Relaxed structures: InSb

In InSb, one In atom in 16 was replaced by Ca, Rh or Gd. All runs used one cell of 32 atoms, in which the atoms and the lattice relaxed.

InSb (F-43m), relaxed in SOGGA11 (VASP):
{"group": "F-43m", "cell": {"a": 6.594}, "sites": [["In", "4a", 0, 0, 0], ["Sb", "4d", 0.25, 0.25, 0.75]]}

Ca substituting for In in InSb (F-43m), 1 in 16, relaxed in PBEsol (our DFT code):
{"group": "I-43m", "cell": {"a": 13.102}, "sites": [["Ca", "2a", 0, 0, 0], ["In", "6b", 0, 0, 0.5], ["In", "24g", 0.0029, 0.2525, 0.2525], ["Sb", "8c", 0.1323, 0.1323, 0.1323], ["Sb", "24g", 0.1229, 0.1229, 0.6268]]}

Ca substituting for In in InSb (F-43m), 1 in 16, relaxed in r2SCAN (VASP):
{"group": "I-43m", "cell": {"a": 13.173}, "sites": [["Ca", "2a", 0, 0, 0], ["In", "6b", 0, 0, 0.5], ["In", "24g", 0.003, 0.2524, 0.2524], ["Sb", "8c", 0.1324, 0.1324, 0.1324], ["Sb", "24g", 0.123, 0.123, 0.6267]]}

Rh substituting for In in InSb (F-43m), 1 in 16, spin-polarized, relaxed in PBEsol (our DFT code):
{"group": "I-43m", "cell": {"a": 12.943}, "sites": [["In", "6b", 0, 0, 0.5], ["In", "24g", 0.0017, 0.2467, 0.2467], ["Rh", "2a", 0, 0, 0], ["Sb", "8c", 0.1129, 0.1129, 0.1129], ["Sb", "24g", 0.1257, 0.3741, 0.3741]]}

Rh substituting for In in InSb (F-43m), 1 in 16, spin-polarized, relaxed in SOGGA11 (VASP):
{"group": "I-43m", "cell": {"a": 13.068}, "sites": [["In", "6b", 0, 0, 0.5], ["In", "24g", 0.0052, 0.2463, 0.2463], ["Rh", "2a", 0, 0, 0], ["Sb", "8c", 0.1111, 0.1111, 0.1111], ["Sb", "24g", 0.1255, 0.1255, 0.6272]]}

Rh substituting for In in InSb (F-43m), 1 in 16, spin-polarized, relaxed in r2SCAN (VASP) (doubtful):
{"group": "I-43m", "cell": {"a": 13.022}, "sites": [["In", "6b", 0, 0, 0.5], ["In", "24g", 0.0013, 0.2467, 0.2467], ["Rh", "2a", 0, 0, 0], ["Sb", "8c", 0.1138, 0.1138, 0.1138], ["Sb", "24g", 0.1255, 0.374, 0.374]]}

Gd substituting for In in InSb (F-43m), 1 in 16, spin-polarized, relaxed in PBEsol (our DFT code):
{"group": "I-43m", "cell": {"a": 13.11}, "sites": [["Gd", "2a", 0, 0, 0], ["In", "6b", 0, 0, 0.5], ["In", "24g", 0.0014, 0.2526, 0.2526], ["Sb", "8c", 0.1313, 0.1313, 0.1313], ["Sb", "24g", 0.1234, 0.1234, 0.6262]]}

Gd substituting for In in InSb (F-43m), 1 in 16, spin-polarized, relaxed in r2SCAN (VASP):
{"group": "I-43m", "cell": {"a": 13.172}, "sites": [["Gd", "2a", 0, 0, 0], ["In", "6b", 0, 0, 0.5], ["In", "24g", 0.0012, 0.2526, 0.2526], ["Sb", "8c", 0.1314, 0.1314, 0.1314], ["Sb", "24g", 0.1235, 0.1235, 0.626]]}
